Relaxed structures: Ni2VP3

Films of Ni2VP3 were cut with (010) or (110) faces. Each has the bulk's composition, and bare surfaces. Indices refer to the conventional cell of the ordered crystal (Pmc21). The in-plane lattice was held at the bulk's, and all atoms relaxed.

Ni2VP3 (Pmc21), relaxed in PBEsol (Quantum ESPRESSO):
{"group": "Pmc2_1", "cell": {"a": 3.208, "b": 8.628, "c": 5.169}, "sites": [["Ni", "2a", 0, 0.2236, 0.5019], ["Ni", "2b", 0.5, 0.4715, 0.4831], ["P", "2a", 0, 0.3799, 0.1656], ["P", "2b", 0.5, 0.0718, 0.3362], ["P", "2b", 0.5, 0.2833, 0.8002], ["V", "2a", 0, 0.1081, 0.0009]]}

The (010) surface of Ni2VP3 (Pmc21), 8.6 Å film, spin-polarized, relaxed in r2SCAN (VASP):
12
Lattice="5.1982 0 0 0 3.2239 0 0 0 20.3932" pbc="T T F"
P 1.743 1.612 6.264
V 0.102 0 6.962
Ni 2.575 0 7.693
P 4.044 1.612 8.233
P 0.93 0 9.187
Ni 2.5 1.612 9.981
Ni 5.099 1.612 10.413
P 3.529 0 11.206
P 1.445 1.612 12.161
Ni 5.174 0 12.701
V 2.701 0 13.432
P 4.342 1.612 14.13

The (010) surface of Ni2VP3 (Pmc21), 8.6 Å film, spin-polarized, relaxed in PBEsol (Quantum ESPRESSO):
12
Lattice="5.1691 0 0 0 3.2078 0 0 0 20.3932" pbc="T T F"
P 1.707 1.604 6.329
V 0.098 0 6.994
Ni 2.562 0 7.73
P 4.053 1.604 8.231
P 0.902 0 9.187
Ni 2.505 1.604 9.927
Ni 5.089 1.604 10.466
P 3.487 0 11.206
P 1.469 1.604 12.162
Ni 5.146 0 12.664
V 2.682 0 13.4
P 4.292 1.604 14.065

The (110) surface of Ni2VP3 (Pmc21), 9.0 Å film, relaxed in r2SCAN (VASP):
36
Lattice="5.1982 0 0 0 9.2971 0 0 0 21.5914" pbc="T T F"
P 0.92 1.284 6.224
P 3.462 4.269 6.669
P 4.267 7.617 7.126
Ni 5.171 3.002 7.263
V 2.574 2.189 7.534
Ni 2.63 6.099 7.84
Ni 5.09 5.524 7.937
V 0.046 0.344 8.137
P 1.631 4.11 8.308
Ni 2.703 8.607 8.463
P 0.884 7.373 8.597
P 4.325 2.272 9.12
P 1.81 1.083 9.465
P 3.572 5.422 9.718
Ni 0.046 4.058 10.15
P 4.197 8.664 10.171
V 2.631 3.175 10.481
Ni 0.113 6.706 10.66
Ni 2.712 7.105 10.931
V 0.031 1.338 11.11
Ni 2.645 0.455 11.441
P 1.598 5.147 11.42
P 0.973 8.388 11.873
P 4.409 3.43 12.127
P 1.726 2.241 12.471
P 3.483 6.438 12.995
Ni 0.104 5.204 13.128
P 4.23 0.404 13.284
V 2.645 4.17 13.455
Ni 2.491 8.287 13.654
Ni 0.031 7.711 13.751
V 5.174 2.325 14.058
Ni 2.572 1.511 14.329
P 1.668 6.194 14.465
P 0.863 0.244 14.923
P 3.519 3.229 15.368

The (110) surface of Ni2VP3 (Pmc21), 9.0 Å film, relaxed in PBEsol (Quantum ESPRESSO):
36
Lattice="5.1691 0 0 0 9.2048 0 0 0 21.5914" pbc="T T F"
P 0.941 1.22 6.226
P 3.448 4.217 6.696
P 4.244 7.523 7.134
Ni 5.16 2.944 7.258
V 2.573 2.137 7.542
Ni 2.599 6.043 7.857
Ni 5.063 5.452 7.96
V 0.043 0.332 8.146
P 1.623 4.045 8.352
Ni 2.68 8.533 8.441
P 0.875 7.297 8.668
P 4.3 2.241 9.119
P 1.792 1.082 9.47
P 3.534 5.346 9.722
P 4.189 8.582 10.147
Ni 0.058 4.007 10.157
V 2.622 3.134 10.484
Ni 0.074 6.604 10.721
Ni 2.659 7.07 10.87
V 0.037 1.335 11.107
Ni 2.643 0.461 11.434
P 1.605 5.091 11.444
P 0.949 8.327 11.869
P 4.377 3.387 12.122
P 1.715 2.228 12.472
P 3.46 6.376 12.923
Ni 0.095 5.14 13.15
P 4.207 0.424 13.24
V 2.628 4.136 13.446
Ni 2.478 8.222 13.632
Ni 0.014 7.631 13.735
V 5.158 2.331 14.049
Ni 2.576 1.525 14.333
P 1.659 6.151 14.457
P 0.863 0.252 14.896
P 3.526 3.249 15.365
